Relaxed structures: LiBa4CuC2O10

A uniaxial stress strained LiBa4CuC2O10 along [100]. Positive strain is tensile. The atoms and the rest of the lattice relaxed, so that the only stress is the imposed one.

LiBa4CuC2O10 (I-42m), relaxed in HSE06:
{"group": "I-42m", "cell": {"a": 5.77, "c": 15.262}, "sites": [["Ba", "8h", 0, 0.5, 0.1169], ["C", "4e", 0, 0, 0.2277], ["Cu", "2b", 0, 0, 0.5], ["Li", "2a", 0, 0, 0], ["O", "4e", 0, 0, 0.1428], ["O", "8i", 0.1371, 0.1371, 0.268], ["O", "8i", 0.2257, 0.2257, 0.5017]]}

LiBa4CuC2O10 (I-42m), relaxed in PBEsol:
{"group": "I-42m", "cell": {"a": 5.712, "c": 15.139}, "sites": [["Ba", "8h", 0, 0.5, 0.1177], ["C", "4e", 0, 0, 0.227], ["Cu", "2b", 0, 0, 0.5], ["Li", "2a", 0, 0, 0], ["O", "4e", 0, 0, 0.1407], ["O", "8i", 0.1398, 0.1398, 0.2677], ["O", "8i", 0.2283, 0.2283, 0.5017]]}

LiBa4CuC2O10 (I-42m), -0.75% uniaxial strain along [100], relaxed in HSE06:
{"group": "I222", "cell": {"a": 5.726, "b": 5.776, "c": 15.302}, "sites": [["Ba", "4j", 0, 0.5, 0.1169], ["Ba", "4j", 0, 0.5, 0.3831], ["C", "4i", 0, 0, 0.228], ["Cu", "2c", 0, 0, 0.5], ["Li", "2a", 0, 0, 0], ["O", "4i", 0, 0, 0.1433], ["O", "8k", 0.1378, 0.1373, 0.2682], ["O", "8k", 0.2266, 0.2258, 0.5017]]}

LiBa4CuC2O10 (I-42m), -0.75% uniaxial strain along [100], relaxed in PBEsol:
{"group": "I222", "cell": {"a": 5.669, "b": 5.719, "c": 15.178}, "sites": [["Ba", "4j", 0, 0.5, 0.1178], ["Ba", "4j", 0, 0.5, 0.3823], ["C", "4i", 0, 0, 0.2272], ["Cu", "2c", 0, 0, 0.5], ["Li", "2a", 0, 0, 0], ["O", "4i", 0, 0, 0.1411], ["O", "8k", 0.1401, 0.1403, 0.2678], ["O", "8k", 0.2293, 0.2285, 0.5017]]}

LiBa4CuC2O10 (I-42m), -0.75% uniaxial strain along [100], relaxed in r2SCAN:
{"group": "I222", "cell": {"a": 5.718, "b": 5.767, "c": 15.296}, "sites": [["Ba", "4j", 0, 0.5, 0.1179], ["Ba", "4j", 0, 0.5, 0.3822], ["C", "4i", 0, 0, 0.2265], ["Cu", "2c", 0, 0, 0.5], ["Li", "2a", 0, 0, 0], ["O", "4i", 0, 0, 0.1413], ["O", "8k", 0.1384, 0.1387, 0.2667], ["O", "8k", 0.2278, 0.227, 0.5015]]}

LiBa4CuC2O10 (I-42m), +0.75% uniaxial strain along [100], relaxed in HSE06:
{"group": "I222", "cell": {"a": 5.764, "b": 5.813, "c": 15.222}, "sites": [["Ba", "4j", 0, 0.5, 0.1169], ["Ba", "4j", 0, 0.5, 0.3831], ["C", "4i", 0, 0, 0.2275], ["Cu", "2c", 0, 0, 0.5], ["Li", "2a", 0, 0, 0], ["O", "4i", 0, 0, 0.1424], ["O", "8k", 0.137, 0.1365, 0.7321], ["O", "8k", 0.2255, 0.2248, 0.4983]]}

LiBa4CuC2O10 (I-42m), +0.75% uniaxial strain along [100], relaxed in PBEsol:
{"group": "I222", "cell": {"a": 5.705, "b": 5.755, "c": 15.101}, "sites": [["Ba", "4j", 0, 0.5, 0.1178], ["Ba", "4j", 0, 0.5, 0.3823], ["C", "4i", 0, 0, 0.2268], ["Cu", "2c", 0, 0, 0.5], ["Li", "2a", 0, 0, 0], ["O", "4i", 0, 0, 0.1403], ["O", "8k", 0.1394, 0.1394, 0.7324], ["O", "8k", 0.2282, 0.2274, 0.4983]]}

LiBa4CuC2O10 (I-42m), +0.75% uniaxial strain along [100], relaxed in r2SCAN:
{"group": "I222", "cell": {"a": 5.755, "b": 5.804, "c": 15.218}, "sites": [["Ba", "4j", 0, 0.5, 0.1179], ["Ba", "4j", 0, 0.5, 0.3822], ["C", "4i", 0, 0, 0.2261], ["Cu", "2c", 0, 0, 0.5], ["Li", "2a", 0, 0, 0], ["O", "4i", 0, 0, 0.1406], ["O", "8k", 0.1377, 0.1378, 0.7334], ["O", "8k", 0.2268, 0.226, 0.4985]]}

LiBa4CuC2O10 (I-42m), +1.5% uniaxial strain along [100], relaxed in HSE06:
{"group": "I222", "cell": {"a": 5.758, "b": 5.856, "c": 15.186}, "sites": [["Ba", "4j", 0, 0.5, 0.1169], ["Ba", "4j", 0, 0.5, 0.3831], ["C", "4i", 0, 0, 0.2272], ["Cu", "2c", 0, 0, 0.5], ["Li", "2a", 0, 0, 0], ["O", "4i", 0, 0, 0.1419], ["O", "8k", 0.1369, 0.1358, 0.7323], ["O", "8k", 0.2254, 0.2238, 0.4982]]}

LiBa4CuC2O10 (I-42m), +1.5% uniaxial strain along [100], relaxed in PBEsol:
{"group": "I222", "cell": {"a": 5.699, "b": 5.798, "c": 15.065}, "sites": [["Ba", "4j", 0, 0.5, 0.1178], ["Ba", "4j", 0, 0.5, 0.3823], ["C", "4i", 0, 0, 0.2266], ["Cu", "2c", 0, 0, 0.5], ["Li", "2a", 0, 0, 0], ["O", "4i", 0, 0, 0.14], ["O", "8k", 0.1391, 0.1389, 0.7324], ["O", "8k", 0.2281, 0.2265, 0.4983]]}

LiBa4CuC2O10 (I-42m), +1.5% uniaxial strain along [100], relaxed in r2SCAN:
{"group": "I222", "cell": {"a": 5.75, "b": 5.848, "c": 15.178}, "sites": [["Ba", "4j", 0, 0.5, 0.1179], ["Ba", "4j", 0, 0.5, 0.3822], ["C", "4i", 0, 0, 0.2259], ["Cu", "2c", 0, 0, 0.5], ["Li", "2a", 0, 0, 0], ["O", "4i", 0, 0, 0.1401], ["O", "8k", 0.1373, 0.1373, 0.7335], ["O", "8k", 0.2266, 0.225, 0.4984]]}

LiBa4CuC2O10 (I-42m), +1.5% uniaxial strain along [100], other dimensions held, relaxed in HSE06:
{"group": "I222", "cell": {"a": 5.77, "b": 5.856, "c": 15.262}, "sites": [["Ba", "4j", 0, 0.5, 0.1167], ["Ba", "4j", 0, 0.5, 0.3833], ["C", "4i", 0, 0, 0.2274], ["Cu", "2c", 0, 0, 0.5], ["Li", "2a", 0, 0, 0], ["O", "4i", 0, 0, 0.1425], ["O", "8k", 0.1369, 0.1356, 0.7323], ["O", "8k", 0.2253, 0.2239, 0.4982]]}

LiBa4CuC2O10 (I-42m), +1.5% uniaxial strain along [100], other dimensions held, relaxed in PBEsol:
{"group": "I222", "cell": {"a": 5.712, "b": 5.798, "c": 15.139}, "sites": [["Ba", "4j", 0, 0.5, 0.1176], ["Ba", "4j", 0, 0.5, 0.3825], ["C", "4i", 0, 0, 0.2268], ["Cu", "2c", 0, 0, 0.5], ["Li", "2a", 0, 0, 0], ["O", "4i", 0, 0, 0.1405], ["O", "8k", 0.139, 0.1387, 0.7324], ["O", "8k", 0.2279, 0.2266, 0.4983]]}

LiBa4CuC2O10 (I-42m), +1.5% uniaxial strain along [100], other dimensions held, relaxed in r2SCAN:
{"group": "I222", "cell": {"a": 5.761, "b": 5.848, "c": 15.256}, "sites": [["Ba", "4j", 0, 0.5, 0.1177], ["Ba", "4j", 0, 0.5, 0.3824], ["C", "4i", 0, 0, 0.226], ["Cu", "2c", 0, 0, 0.5], ["Li", "2a", 0, 0, 0], ["O", "4i", 0, 0, 0.1407], ["O", "8k", 0.1374, 0.1371, 0.7336], ["O", "8k", 0.2265, 0.2251, 0.4985]]}
